Magnetic moments of Eu2SmAl (Imma)

The starting structure is that of Sm3Os (Pnma), with the Sm on one of its sites replaced by Eu, and Os replaced by Al.

Method
VASP relaxed the atoms and the lattice in PBE+U, with PBE PAW potentials (Al, Sm_3, Eu), a 520 eV cutoff, Gaussian smearing of 0.1 eV, U = 6 eV on Eu f and 4×3×4 k-points along the computed cell's own vectors. The spins are collinear and spin–orbit coupling is left out, so no moment has an orbital part. An atom's moment is the part within a sphere round it, so the atoms' moments needn't add up to the cell's. In a test, a search of spin orders like the one below ended with antiparallel spins for three in four known antiferromagnets, and with parallel ones for seven in eight ferromagnets.

Computing times, on virtual CPUs of a shared Intel Xeon server
Method | k-points | Work | Runs | Total CPU time
PBE+U (VASP) | 4×3×4 | 1 cell of 16 atoms, relaxed | 10 | 54 h
A total includes any relaxation, mostly from another method's geometry, and further runs for band edges, spin states, other properties or references, whose cells and meshes can differ.

The atoms moved far, or the cell changed much in shape, as it relaxed. So its bonds may not be those of the starting structure. The 4f electrons of Sm are frozen in the core, as in Sm³⁺, so no computed moment includes theirs. By Hund's rules the free ion has 0.71 μB, from spin and orbit together, and a crystal's field can lower that. The PBE+U formation energy is against the pure elements, each relaxed by the same method, and has no fitted corrections. In a test on known compounds, such values lay typically 0.05 eV per atom from measured enthalpies, and over 0.18 in one case of ten. It doesn't show whether the crystal is stable against other compounds.

Structure
The crystal is orthorhombic (Imma). Its 16-atom cell in POSCAR format:
Eu2SmAl
1.0
7.0491 0 0
0 10.2578 0
0 0 7.3583
Al Sm Eu
4 4 8
Direct
0 0.25 0.9881
0.5 0.25 0.5119
0 0.75 0.0119
0.5 0.75 0.4881
0.5 0.25 0.9201
0 0.25 0.5799
0.5 0.75 0.0799
0 0.75 0.4201
0.75 0.0384 0.25
0.25 0.4616 0.25
0.25 0.5384 0.75
0.75 0.9616 0.75
0.25 0.9616 0.75
0.75 0.5384 0.75
0.75 0.4616 0.25
0.25 0.0384 0.25

Spin moments in μB, without the 4f electrons of Sm, in the same order of atoms:
PBE+U: 0.00 0.00 0.00 0.00 0.00 0.00 0.00 0.00 6.78 −6.78 −6.78 6.78 6.78 −6.78 −6.78 6.78

Results
Property | Method and value
Net spin moment of the 16-atom cell, without the 4f electrons of Sm | PBE+U gives 0.00 μB
Formation energy | PBE+U gives −0.053 eV/atom
Volume | PBE+U gives 33.25 Å³ per atom

In PBE+U the state given has antiparallel spins that cancel, and no gap or one of under 0.1 eV. Its spins started with sizes of 7 μB on Eu. The crystal was first relaxed from a start with parallel spins, and two other patterns of signs were then tried at that geometry. The lower lay 14 meV per atom of Eu below the first state, so it was relaxed in its turn and is the one given. The first had parallel spins, with a net moment of 56.77 μB for this cell. An order that wasn't tried may lie lower. The relaxation kept the symmetry of the atoms and their starting spins. Any distortions of under 0.02 Å were then averaged out. The crystal started in the space group Pnma and ended in Imma. That change may belong to this one state at 0 K, and need not be seen in a sample.